Relaxed structures: BaSr3Zn2

Films of BaSr3Zn2 with (110) faces were cut to different thicknesses. Each has the bulk's composition, and bare surfaces. The in-plane lattice was held at the bulk's, and all atoms relaxed.

The (110) surface of BaSr3Zn2 (P4mm), 5.5 Å film, relaxed in r2SCAN:
12
Lattice="14.6051 0 0 0 5.6518 0 0 0 15.7739" pbc="T T F"
Ba 0.013 2.826 6.294
Sr 7.26 0 6.443
Sr 4.001 2.826 6.437
Sr 11.156 0 6.454
Zn 2.032 0 6.848
Zn 9.202 2.826 6.806
Zn 2.032 2.826 8.926
Zn 9.202 0 8.967
Sr 4.001 0 9.337
Sr 7.26 2.826 9.331
Sr 11.156 2.826 9.319
Ba 0.013 0 9.48

The (110) surface of BaSr3Zn2 (P4mm), 5.5 Å film, relaxed in PBEsol:
12
Lattice="14.1975 0 0 0 5.5542 0 0 0 15.7739" pbc="T T F"
Ba 14.176 2.777 6.32
Sr 3.908 2.777 6.45
Sr 7.042 0 6.454
Sr 10.885 0 6.465
Zn 8.955 2.777 6.845
Zn 1.954 0 6.889
Zn 8.955 0 8.929
Zn 1.954 2.777 8.884
Sr 3.908 0 9.324
Sr 7.042 2.777 9.32
Sr 10.885 2.777 9.309
Ba 14.176 0 9.454

The (110) surface of BaSr3Zn2 (P4mm), 8.3 Å film, relaxed in r2SCAN:
18
Lattice="14.6051 0 0 0 5.6518 0 0 0 18.5477" pbc="T T F"
Ba 0.075 2.826 6.295
Sr 7.278 0 6.5
Sr 11.092 0 6.484
Sr 3.967 2.826 6.506
Zn 2.093 0 6.656
Zn 9.193 2.826 6.694
Ba 0.013 0 9.274
Sr 3.924 0 9.274
Zn 9.219 0 9.274
Zn 2.003 2.826 9.274
Sr 7.287 2.826 9.274
Sr 11.147 2.826 9.274
Zn 2.093 0 11.891
Zn 9.193 2.826 11.854
Sr 7.278 0 12.048
Sr 3.967 2.826 12.041
Sr 11.092 0 12.063
Ba 0.075 2.826 12.253

The (110) surface of BaSr3Zn2 (P4mm), 8.3 Å film, relaxed in PBEsol:
18
Lattice="14.1975 0 0 0 5.5542 0 0 0 18.5477" pbc="T T F"
Ba 0.046 2.777 6.354
Sr 7.072 0 6.535
Sr 10.824 0 6.512
Sr 3.86 2.777 6.53
Zn 2.005 0 6.706
Zn 8.952 2.777 6.745
Sr 3.826 0 9.274
Zn 8.986 0 9.274
Ba 14.174 0 9.274
Zn 1.922 2.777 9.274
Sr 7.061 2.777 9.274
Sr 10.884 2.777 9.274
Zn 2.005 0 11.841
Zn 8.952 2.777 11.803
Sr 7.072 0 12.013
Sr 10.824 0 12.036
Sr 3.86 2.777 12.018
Ba 0.046 2.777 12.194

The (110) surface of BaSr3Zn2 (P4mm), 11.1 Å film, relaxed in r2SCAN:
24
Lattice="14.6051 0 0 0 5.6518 0 0 0 21.3216" pbc="T T F"
Ba 0.088 2.826 6.195
Sr 11.089 0 6.438
Sr 4.009 2.826 6.426
Sr 7.277 0 6.465
Zn 2.114 0 6.638
Zn 9.167 2.826 6.692
Zn 2.043 2.826 8.983
Zn 9.217 0 9.111
Ba 0.05 0 9.255
Sr 3.883 0 9.296
Sr 7.307 2.826 9.305
Sr 11.082 2.826 9.284
Sr 7.307 0 12.017
Sr 11.082 0 12.038
Sr 3.883 2.826 12.026
Ba 0.05 2.826 12.067
Zn 9.217 2.826 12.211
Zn 2.043 0 12.338
Zn 9.167 0 14.63
Zn 2.114 2.826 14.684
Sr 4.009 0 14.896
Sr 7.277 2.826 14.856
Sr 11.089 2.826 14.883
Ba 0.088 0 15.127

The (110) surface of BaSr3Zn2 (P4mm), 11.1 Å film, relaxed in PBEsol:
24
Lattice="14.1975 0 0 0 5.5542 0 0 0 21.3216" pbc="T T F"
Ba 0.046 2.777 6.301
Sr 7.072 0 6.525
Sr 10.824 0 6.502
Sr 3.897 2.777 6.481
Zn 2.013 0 6.717
Zn 8.938 2.777 6.77
Zn 1.963 2.777 9.026
Zn 8.978 0 9.133
Ba 0.015 0 9.303
Sr 3.789 0 9.315
Sr 7.09 2.777 9.328
Sr 10.823 2.777 9.308
Sr 7.09 0 11.994
Sr 10.823 0 12.014
Ba 0.015 2.777 12.019
Sr 3.789 2.777 12.006
Zn 8.978 2.777 12.188
Zn 1.963 0 12.296
Zn 8.938 0 14.552
Zn 2.013 2.777 14.605
Sr 3.897 0 14.84
Sr 7.072 2.777 14.797
Sr 10.824 2.777 14.82
Ba 0.046 0 15.021
